Relaxed structures: Ba4InNbO8

Hydrostatic pressure was applied to Ba4InNbO8. The atoms and the lattice relaxed at each pressure.

Ba4InNbO8 (C2/m), at 3 GPa, relaxed in r2SCAN (VASP):
{"group": "C2/m", "cell": {"a": 13.952, "b": 4.11, "c": 8.284, "beta": 107.42}, "sites": [["Ba", "4i", 0.1452, 0.5, 0.3327], ["Ba", "4i", 0.1476, 0.5, 0.8131], ["In", "2c", 0, 0, 0.5], ["Nb", "2a", 0, 0, 0], ["O", "2b", 0, 0.5, 0], ["O", "2d", 0, 0.5, 0.5], ["O", "4i", 0.0001, 0, 0.2351], ["O", "4i", 0.1498, 0, 0.074], ["O", "4i", 0.1649, 0, 0.5876]]}

Ba4InNbO8 (C2/m), at 3 GPa, relaxed in PBE (Quantum ESPRESSO):
{"group": "C2/m", "cell": {"a": 14.037, "b": 4.138, "c": 8.357, "beta": 107.39}, "sites": [["Ba", "4i", 0.145, 0.5, 0.3321], ["Ba", "4i", 0.1472, 0.5, 0.8127], ["In", "2c", 0, 0, 0.5], ["Nb", "2a", 0, 0, 0], ["O", "2b", 0, 0.5, 0], ["O", "2d", 0, 0.5, 0.5], ["O", "4i", 0.0003, 0, 0.2346], ["O", "4i", 0.1497, 0, 0.0735], ["O", "4i", 0.1649, 0, 0.5877]]}

Ba4InNbO8 (C2/m), at 6 GPa, relaxed in r2SCAN (VASP):
{"group": "C2/m", "cell": {"a": 13.848, "b": 4.08, "c": 8.218, "beta": 107.41}, "sites": [["Ba", "4i", 0.1453, 0.5, 0.3328], ["Ba", "4i", 0.1481, 0.5, 0.8135], ["In", "2c", 0, 0, 0.5], ["Nb", "2a", 0, 0, 0], ["O", "2b", 0, 0.5, 0], ["O", "2d", 0, 0.5, 0.5], ["O", "4i", 0.0001, 0, 0.7643], ["O", "4i", 0.1506, 0, 0.0746], ["O", "4i", 0.1655, 0, 0.5878]]}

Ba4InNbO8 (C2/m), at 6 GPa, relaxed in PBE (Quantum ESPRESSO):
{"group": "C2/m", "cell": {"a": 13.931, "b": 4.105, "c": 8.281, "beta": 107.42}, "sites": [["Ba", "4i", 0.1451, 0.5, 0.3324], ["Ba", "4i", 0.1479, 0.5, 0.8135], ["In", "2c", 0, 0, 0.5], ["Nb", "2a", 0, 0, 0], ["O", "2b", 0, 0.5, 0], ["O", "2d", 0, 0.5, 0.5], ["O", "4i", 0, 0, 0.2353], ["O", "4i", 0.1506, 0, 0.0743], ["O", "4i", 0.1655, 0, 0.588]]}

Ba4InNbO8 (C2/m), at 12 GPa, relaxed in r2SCAN (VASP):
{"group": "C2/m", "cell": {"a": 13.676, "b": 4.03, "c": 8.104, "beta": 107.46}, "sites": [["Ba", "4i", 0.1455, 0.5, 0.3332], ["Ba", "4i", 0.149, 0.5, 0.8145], ["In", "2c", 0, 0, 0.5], ["Nb", "2a", 0, 0, 0], ["O", "2b", 0, 0.5, 0], ["O", "2d", 0, 0.5, 0.5], ["O", "4i", 0.0005, 0, 0.7634], ["O", "4i", 0.152, 0, 0.076], ["O", "4i", 0.1663, 0, 0.5884]]}

Ba4InNbO8 (C2/m), at 12 GPa, relaxed in PBE (Quantum ESPRESSO):
{"group": "C2/m", "cell": {"a": 13.751, "b": 4.05, "c": 8.155, "beta": 107.44}, "sites": [["Ba", "4i", 0.1453, 0.5, 0.3328], ["Ba", "4i", 0.1488, 0.5, 0.8145], ["In", "2c", 0, 0, 0.5], ["Nb", "2a", 0, 0, 0], ["O", "2b", 0, 0.5, 0], ["O", "2d", 0, 0.5, 0.5], ["O", "4i", 0.0004, 0, 0.7636], ["O", "4i", 0.152, 0, 0.0756], ["O", "4i", 0.1663, 0, 0.5883]]}
